Monoclinic Pb3Hg2S5 from first principles

This crystal was modelled from Pb3Hg2Te5 (C2/m; itself made from PbTe by substitution) by replacing Te by S.

How was it computed?
r2SCAN: meta-GGA DFT (VASP), gave the structure
PBEsol: plane-wave DFT (VASP), relaxed for itself
MACE-MPA-0: machine-learned potential, relaxed for itself

Computing times, on virtual CPUs of a shared server
Method | k-points | One run
r2SCAN (VASP) | 8×8×8 | not given
r2SCAN (GPAW) | 8×8×8 | 41 min on 8 CPUs
PBEsol (VASP) | 8×8×8 | not given
revTPSS (VASP) | 8×8×8 | not given
MACE-MPA-0 | n/a | under 1 s on 1 CPU
One run is the wall time to compute the 10-atom cell from scratch, at fixed geometry with those k-points, plus any analysis of its bands, orbitals and charges, which differs between methods.

A machine-learned potential finds that this structure, once disturbed, distorts and gains at least 31 meV per atom. Spin-orbit coupling is left out of the properties listed below, though the crystal holds Hg and Pb. The formation energy's elemental references include the S8 molecule.

Where are the atoms?
data_Pb3Hg2S5
_symmetry_space_group_name_H-M 'C2/m'
_symmetry_Int_Tables_number 12
_cell_length_a 13.452
_cell_length_b 4.059
_cell_length_c 10.094
_cell_angle_alpha 90
_cell_angle_beta 117.52
_cell_angle_gamma 90
loop_
_atom_site_label
_atom_site_fract_x
_atom_site_fract_y
_atom_site_fract_z
S1 0.2908 0 0.2124
S2 0 0.5 0
S3 0.1061 0 0.3924
Hg1 0.299 0 0.6957
Pb1 0.0988 0 0.8988
Pb2 0 0.5 0.5

What does the calculation predict?
Property | Method and value
Band gap (eV) | r2SCAN gives 0.42, PBEsol gives 0.14
Formation energy (eV/atom) | r2SCAN gives −0.409, PBEsol gives −0.335, MACE-MPA-0 gives −0.298
Volume per atom (Å³) | r2SCAN gives 24.44, PBEsol gives 23.51, MACE-MPA-0 gives 25.26
Harmonic-mean electron mass (m_e) | r2SCAN gives 0.208

In r2SCAN the gap is indirect; the valence edge is mainly S p and Pb s; the conduction edge is mainly Hg s and Pb p. Local-orbital vdW-DF-cx in the program SIESTA disagrees on the formation energy, giving −0.570 eV/atom.

What is known of its stability?
At 0 K, MACE-MPA-0 finds it unstable, with imaginary vibration at the zone centre (down to 102i cm⁻¹).